Mo2CrPtN (P4/mmm)

The starting structure is a calculated one, made by putting other elements into a structure from the Materials Project or the Crystallography Open Database and relaxing it with the learned potential PET-OMat.

Method
We optimised the atoms and lattice with plane-wave PBEsol in VASP, keeping the symmetry. For comparison we relaxed it with the machine-learned potential MACE-MPA-0.

Computing times, on virtual CPUs of a shared Intel Xeon server
Method | k-points | One run
PBEsol (VASP) | 10×10×10 | not given
MN15-L (VASP) | 10×10×10 | not given
TPSS (Quantum ESPRESSO) | 10×10×10 | 4.4 min on 16 CPUs
HSE12s (VASP) | 5×5×6 | not given
HSE06 (VASP) | 8×8×8 | not given
MACE-MPA-0 | n/a | under 1 s on 1 CPU
PBEsol+DMFT (w2dynamics) | 16×14×14 | not given
One run is the wall time to compute the 5-atom cell from scratch, at fixed geometry with those k-points, plus any analysis of its bands, orbitals and charges, which differs between methods. HSE06 (VASP) takes its exact exchange from every second k-point along each axis. DMFT's k-points and times are for primitive cells, which can have fewer atoms, and one run covers its bands and all the iterations of its loop.

The anisotropy is the energy with the spins across an axis, as a mean over such directions, less that with them along it. Here that axis is the crystal's main axis of symmetry. It is the spin-orbit part alone, with no dipolar or shape energy, for a perfectly ordered crystal at 0 K, from the magnetic force theorem on a finer k-mesh than the one listed (in the first method, 16×16×17). In tests on 17 metals, PBEsol gave the measured sign for 16, but came within a factor of two for only 10. Bulk Mo2CrPtN was computed with parallel spins. At its relaxed geometry under PBEsol, the lower of two antiparallel starts ends within 15 meV per magnetic atom, so the true order is left open.

Properties
Method | Formation energy (eV/atom) | Spin moment per atom (μB) | Volume per atom (Å³) | Magnetocrystalline anisotropy (positive for an easy axis), in meV/atom
PBEsol | −0.379 | 0.09 | 12.59 | −0.042
MACE-MPA-0 | −0.355 | n/a | 13.13 | n/a

It has no band gap in PBEsol, and the states at the Fermi level are mainly Mo d and Cr d. RPA@PBEsol in the program VASP has no result, as its orbitals don't keep the cell's spin state. Dynamical mean-field theory (PBEsol+DMFT in w2dynamics; U = 5.7 eV and J = 0.7 eV on Cr d; U = 3.7 eV and J = 0.53 eV on Mo d; a static U of 6 eV on N p) describes the paramagnet at 600 K. Such results depend on U and J, and some true Mott insulators stay metals. The paramagnet is a Fermi liquid. It has a mass enhancement of 1.4 and unscreened d moments of up to 0.7 μB.

Stability
At 0 K, PBEsol finds it unstable, with imaginary vibration at the zone centre (down to 95i cm⁻¹).

Structure
The crystal is tetragonal (P4/mmm). Its primitive cell in POSCAR format:
Mo2CrPtN
1.0
4.0442 0 0
0 4.0442 0
0 0 3.8484
N Cr Mo Pt
1 1 2 1
Direct
0 0 0.5
0 0 0
0 0.5 0.5
0.5 0 0.5
0.5 0.5 0